Relaxed structures from a DFT study of 3C-SiC (F-43m) with In on 3.7% of the C sites (1.8×10²¹ cm⁻³); periodic array of neutral dopants, at the undoped r2SCAN lattice

They can include metastable forms, forms that only their symmetry keeps from distorting, and reference structures, such as a clean host or a free molecule. Many lattices were held, and may come from another functional.

A doped cell (InSi27C26, net moment 0.1 μB), relaxed in r2SCAN on the undoped crystal's lattice:
{"group": "F-43m", "cell": {"a": 13.07}, "sites": [["C", "16e", 0.0833, 0.0833, 0.4167], ["C", "16e", 0.0833, 0.0833, 0.0833], ["C", "24g", 0.0832, 0.25, 0.25], ["C", "48h", 0.0797, 0.0797, 0.749], ["In", "4d", 0.25, 0.25, 0.75], ["Si", "4b", 0, 0, 0.5], ["Si", "16e", 0.15, 0.15, 0.85], ["Si", "16e", 0.1666, 0.1666, 0.1666], ["Si", "24f", 0, 0, 0.1669], ["Si", "48h", 0.0005, 0.1666, 0.3334]]}
